Relaxed structures: CdSiP2

One point defect at a time was put into CdSiP2: P-on-Si antisite; P vacancy. The perfect cell has 40 atoms. Its lattice was held, and the atoms relaxed.

A neutral P-on-Si antisite in CdSiP2 (I-42d), 40-atom cell, spin-polarized, relaxed in r2SCAN:
{"group": "I-4", "cell": {"a": 12.734, "c": 10.482}, "sites": [["Cd", "2a", 0, 0, 0], ["Cd", "2d", 0, 0.5, 0.75], ["Cd", "8g", 0.0996, 0.699, 0.4995], ["Cd", "8g", 0.101, 0.1995, 0.2498], ["P", "2b", 0, 0, 0.5], ["P", "8g", 0.0309, 0.3589, 0.1257], ["P", "8g", 0.0403, 0.8315, 0.8752], ["P", "8g", 0.0601, 0.8671, 0.3734], ["P", "8g", 0.0685, 0.3409, 0.625], ["P", "8g", 0.2323, 0.7591, 0.1239], ["Si", "2c", 0, 0.5, 0.25], ["Si", "8g", 0.1002, 0.7001, 0.9999], ["Si", "8g", 0.1005, 0.2006, 0.7505]]}

A neutral P-on-Si antisite in CdSiP2 (I-42d), 40-atom cell, spin-polarized, relaxed in PBEsol (doubtful):
{"group": "I-4", "cell": {"a": 12.621, "c": 10.5}, "sites": [["Cd", "2a", 0, 0, 0], ["Cd", "2d", 0, 0.5, 0.75], ["Cd", "8g", 0.1001, 0.6987, 0.5004], ["Cd", "8g", 0.1009, 0.1996, 0.2509], ["P", "2b", 0, 0, 0.5], ["P", "8g", 0.0324, 0.3579, 0.126], ["P", "8g", 0.0414, 0.8333, 0.8747], ["P", "8g", 0.0589, 0.8665, 0.3755], ["P", "8g", 0.0672, 0.3418, 0.6246], ["P", "8g", 0.2329, 0.7591, 0.1247], ["Si", "2c", 0, 0.5, 0.25], ["Si", "8g", 0.0997, 0.2003, 0.7495], ["Si", "8g", 0.1, 0.7004, 0]]}

A neutral P-on-Si antisite in CdSiP2 (I-42d), 40-atom cell, spin-polarized, relaxed in r2SCAN+rVV10:
{"group": "I-4", "cell": {"a": 12.698, "c": 10.445}, "sites": [["Cd", "2b", 0, 0, 0.5], ["Cd", "2d", 0, 0.5, 0.75], ["Cd", "8g", 0.0998, 0.1988, 0.2498], ["Cd", "8g", 0.101, 0.6995, 0.0002], ["P", "2c", 0, 0.5, 0.25], ["P", "8g", 0.0311, 0.8587, 0.8758], ["P", "8g", 0.0406, 0.3318, 0.625], ["P", "8g", 0.0599, 0.3671, 0.124], ["P", "8g", 0.0684, 0.8411, 0.3748], ["P", "8g", 0.2323, 0.2593, 0.8741], ["Si", "2a", 0, 0, 0], ["Si", "8g", 0.1001, 0.2002, 0.75], ["Si", "8g", 0.1002, 0.7005, 0.5002]]}

A neutral P vacancy in CdSiP2 (I-42d), 40-atom cell, relaxed in r2SCAN:
39
Lattice="8.5419 -2.8473 -5.2411 -2.8473 -8.5419 -5.2411 -8.5419 2.8473 -5.2411" pbc="T T T"
Si 0.028 -8.539 -13.114
Cd -2.822 -5.664 -13.103
P -4.214 -7.404 -11.79
P 1.234 -7.317 -11.607
P -1.392 -4.087 -11.65
Si -2.683 -8.559 -10.569
Si 2.864 -8.487 -10.528
Cd -5.629 -5.662 -10.508
Si -2.88 -2.826 -10.51
Cd -0.89 -6.35 -10.053
P 1.615 -4.393 -9.362
P 1.755 -9.995 -9.245
P 4.037 -7.101 -9.181
P -9.686 -4.257 -9.187
P -1.673 -1.419 -9.211
P -4.032 -4.193 -9.123
Cd 0.028 -2.937 -8.009
Si -2.692 -5.567 -7.915
Si 2.846 -5.632 -7.949
Si -2.81 -0.01 -7.872
Cd 0.21 -8.67 -7.734
Cd -5.794 -2.867 -7.717
P -4.206 -6.748 -6.652
P 1.437 -1.257 -6.694
P 1.432 -6.787 -6.593
P 4.288 -4.497 -6.624
P -4.272 -1.127 -6.557
P -7.139 1.197 -6.553
P -1.394 -4.403 -6.48
Cd -2.883 -8.463 -5.264
Cd 2.851 -2.856 -5.282
Si 0.005 -5.651 -5.233
Cd -2.831 -2.728 -5.18
Si -5.713 0.01 -5.229
P -4.498 1.454 -3.965
P 1.197 -4.267 -3.91
P -1.036 -1.36 -3.912
Cd -2.786 0.052 -2.654
Si -0.001 -2.896 -2.574

A neutral P vacancy in CdSiP2 (I-42d), 40-atom cell, relaxed in PBEsol:
39
Lattice="8.4662 -2.8221 -5.2499 -2.8221 -8.4662 -5.2499 -8.4662 2.8221 -5.2499" pbc="T T T"
Si 0.03 -8.462 -13.13
Cd -2.79 -5.616 -13.108
P -4.178 -7.321 -11.798
P 1.22 -7.224 -11.619
P -1.369 -4.078 -11.649
Si -2.64 -8.464 -10.569
Si 2.85 -8.408 -10.552
Cd -5.594 -5.616 -10.529
Si -2.862 -2.807 -10.525
Cd -0.841 -6.286 -10.058
P 1.558 -4.381 -9.396
P 1.727 -9.904 -9.267
P 4.03 -7.04 -9.19
P -9.62 -4.22 -9.199
P -1.644 -1.41 -9.225
P -4.017 -4.169 -9.135
Si 2.82 -5.581 -7.966
Si -2.643 -5.534 -7.95
Cd 0.031 -2.914 -8.021
Si -2.785 -0.008 -7.881
Cd 0.197 -8.574 -7.775
Cd -5.74 -2.848 -7.736
P -4.16 -6.704 -6.674
P 1.418 -1.26 -6.703
P 1.422 -6.74 -6.602
P 4.25 -4.436 -6.635
P -4.243 -1.133 -6.569
P -7.081 1.215 -6.572
P -1.387 -4.344 -6.496
Cd -2.864 -8.386 -5.272
Cd 2.824 -2.825 -5.29
Si 0.001 -5.598 -5.242
Cd -2.809 -2.697 -5.19
Si -5.679 0.009 -5.241
P -4.447 1.431 -3.967
P 1.205 -4.229 -3.916
P -1.039 -1.347 -3.924
Cd -2.756 0.048 -2.659
Si -0.007 -2.874 -2.575

A neutral P vacancy in CdSiP2 (I-42d), 40-atom cell, relaxed in r2SCAN+rVV10:
39
Lattice="8.5179 -2.8393 -5.2224 -2.8393 -8.5179 -5.2224 -8.5179 2.8393 -5.2224" pbc="T T T"
Si 0.029 -8.514 -13.065
Cd -2.813 -5.65 -13.052
P -4.197 -7.382 -11.737
P 1.23 -7.291 -11.562
P -1.383 -4.085 -11.599
Si -2.665 -8.534 -10.516
Si 2.861 -8.464 -10.493
Cd -5.62 -5.645 -10.478
Si -2.874 -2.821 -10.473
Cd -0.861 -6.324 -10.002
P 1.598 -4.386 -9.339
P 1.751 -9.963 -9.211
P -9.661 -4.246 -9.154
P -1.668 -1.415 -9.177
P 4.031 -7.082 -9.147
P -4.024 -4.187 -9.092
Cd 0.029 -2.928 -7.98
Si -2.676 -5.557 -7.893
Si 2.834 -5.617 -7.925
Si -2.799 -0.006 -7.839
Cd 0.179 -8.624 -7.741
Cd -5.773 -2.864 -7.689
P 1.433 -1.256 -6.667
P 1.422 -6.772 -6.577
P -4.191 -6.733 -6.634
P 4.275 -4.484 -6.602
P -1.393 -4.386 -6.455
P -4.262 -1.123 -6.535
P -7.121 1.202 -6.536
Cd 2.848 -2.847 -5.259
Cd -2.878 -8.44 -5.244
Si 0.005 -5.634 -5.215
Cd -2.826 -2.716 -5.16
Si -5.702 0.013 -5.214
P -4.484 1.448 -3.951
P 1.199 -4.257 -3.895
P -1.034 -1.361 -3.895
Si -0.002 -2.894 -2.561
Cd -2.778 0.05 -2.646
